Mg4S2SeTe (Cmmm)

This crystal was built from Pb4S2SeTe (Cmmm; itself made from Pb2STe by substitution) by replacing Pb by Mg.

PBEsol: plane-wave DFT (GPAW), gave the structure
PET-OMAD-S: machine-learned potential, relaxed for itself
LAK: meta-GGA DFT (VASP), at the PBEsol geometry

Computing times, on virtual CPUs of a shared server
Method | k-points | One run
PBEsol (GPAW) | 5×5×7 | 4.3 min on 2 CPUs
LAK (VASP) | 5×5×7 | not given
PET-OMAD-S | n/a | 1.4 s on 1 CPU
One run is the wall time to compute the 8-atom cell from scratch, at fixed geometry with those k-points, plus any analysis of its bands, orbitals and charges, which differs between methods.

Spin-orbit coupling is left out of the properties listed below, though the crystal holds Te. The formation energy's elemental references include the S8 molecule.

data_Mg4S2SeTe
_symmetry_space_group_name_H-M 'Cmmm'
_symmetry_Int_Tables_number 65
_cell_length_a 7.719
_cell_length_b 10.879
_cell_length_c 3.86
_cell_angle_alpha 90
_cell_angle_beta 90
_cell_angle_gamma 90
loop_
_atom_site_label
_atom_site_fract_x
_atom_site_fract_y
_atom_site_fract_z
S1 0.25 0.25 0
Se1 0 0.5 0.5
Te1 0 0 0.5
Mg1 0.2615 0 0
Mg2 0 0.2553 0.5

Property | Method and value
Band gap (eV) | PBEsol gives 0.99, LAK gives 1.63
Formation energy (eV/atom) | PBEsol gives −1.186, PET-OMAD-S gives −1.189
Volume per atom (Å³) | PBEsol gives 20.26, PET-OMAD-S gives 20.29
Bulk modulus (GPa) | PET-OMAD-S gives 66
Harmonic-mean electron mass (m_e) | PBEsol gives 0.278
Harmonic-mean hole mass (m_e) | PBEsol gives 0.34

In PBEsol the gap is indirect; the valence edge is mainly Te p; the conduction edge is mainly Mg s.

At 0 K, PET-OMAD-S finds no imaginary vibration in a supercell of 64 atoms.